Computed properties of CuSbS3 (C2/m)

This crystal was derived from CuPS3 (C2/m) by replacing P by Sb.

Method
The geometry is from HSE06 (VASP, 500 eV cutoff) under symmetry constraints. Values from r2SCAN (VASP) and the machine-learned potential MACE-MPA-0 follow a separate relaxation.

Computing times, on virtual CPUs of a shared Intel Xeon server
Method | k-points | One run
HSE06 (VASP) | 3×3×2 | 5.6 min on 8 CPUs
r2SCAN (VASP) | 5×5×4 | 4.8 min on 8 CPUs
PBE0-1/3 (VASP) | 3×3×2 | 3.7 min on 8 CPUs
MACE-MPA-0 | n/a | under 1 s on 1 CPU
One run is the wall time to compute the 10-atom cell from scratch, at fixed geometry with those k-points, plus any analysis of its bands, orbitals and charges, which differs between methods. Semilocal runs correct the energies, forces and stresses of HSE06 (VASP) for a coarse k-mesh, and a single run's time leaves them out.

A machine-learned potential finds that this structure, once disturbed, distorts and gains at least 22 meV per atom. Spin-orbit coupling is left out of the properties listed below, though the crystal holds Sb. The formation energy's elemental references include the S8 molecule. The HSE06 k-mesh is coarse, which can put its gap about 0.05 eV off.

Structure
The crystal is monoclinic (C2/m). Its primitive cell in POSCAR format:
CuSbS3
1.0
5.7077 -3.3482 0.0328
5.7077 3.3482 0.0328
-4.9294 0 6.946
Sb S Cu
2 6 2
Direct
0.3521 0.3521 0.2761
0.6479 0.6479 0.7239
0.7591 0.2409 0.5
0.2409 0.7591 0.5
0.1347 0.1347 0.2379
0.8653 0.8653 0.7621
0.3578 0.3578 0.0063
0.6422 0.6422 0.9937
0.7538 0.2462 0
0.2462 0.7538 0

Stability
At 0 K, MACE-MPA-0 finds it unstable against strain.

Properties
Method | Band gap (eV) | Formation energy (eV/atom) | Volume per atom (Å³) | Harmonic-mean electron mass (m_e)
HSE06 | 1.43 | −0.093 | 26.66 | n/a
r2SCAN | 0.42 | −0.110 | 25.40 | 0.182
MACE-MPA-0 | n/a | −0.029 | 27.57 | n/a

In HSE06 the gap is direct; the valence edge is mainly Cu d and S p; the conduction edge is mainly S p and Sb s. PBE0-1/3 typically makes a semiconductor's gap 1.1 eV too wide. The hybrid PBE0-1/3 in the program VASP disagrees on the band gap, giving 2.71 eV. Local-orbital LDA in the program SIESTA disagrees on the volume per atom, giving 20.80 Å³.